Ti12Pb2TlSn (P-6m2)

This crystal was derived from Ti6InGa (P-6m2; itself made from Ti3In by substitution) by replacing 50% of the Ga by Sn in an ordered pattern, then replacing Ga by Tl, then replacing In by Pb.

Method
PBEsol: plane-wave DFT, gave the structure
MACE-MPA-0: machine-learned potential, relaxed for itself
r2SCAN: meta-GGA DFT, relaxed for itself

Computing times, on virtual CPUs of a shared Intel Xeon (Granite Rapids) server
Method | k-points | One run
PBEsol | 6×6×3 | 2 min on 1 CPU
r2SCAN | 6×6×3 | 78 s on 1 CPU
MACE-MPA-0 | n/a | under 1 s on 1 CPU
One run is the wall time to compute the 16-atom cell from scratch, at fixed geometry with those k-points, plus any analysis of its bands, orbitals and charges, which differs between methods.

The density of states is a broadened average over interpolated bands, and can be 20% or more from the value at the Fermi level itself.

Properties
Property | PBEsol | MACE-MPA-0 | r2SCAN
Formation energy (eV/atom) | −0.163 | −0.115 | −0.154
Volume per atom (Å³) | 17.71 | 18.41 | 18.19
Density of states within 0.4 eV of E_F (states/eV per atom) | 1.24 | n/a | 1.12
Highest phonon at Γ (cm⁻¹) | 265 | 191 | n/a

It has no band gap in PBEsol, and the states at the Fermi level are mainly Ti d.

Stability
At 0 K, PBEsol finds no imaginary vibration at the zone centre, though MACE-MPA-0 finds it unstable against strain.

Structure
{"space_group": "P-6m2 (No. 187)", "abc_angstrom": [5.874, 5.874, 9.484], "angles": [90, 90, 120], "sites": [["Ti", "6n", 0.0075, 0.5038, 0.2482], ["Ti", "3j", 0.1718, 0.3436, 0], ["Ti", "3k", 0.1709, 0.3418, 0.5], ["Sn", "1e", 0.6667, 0.3333, 0], ["Tl", "1f", 0.6667, 0.3333, 0.5], ["Pb", "2g", 0, 0, 0.2503]]}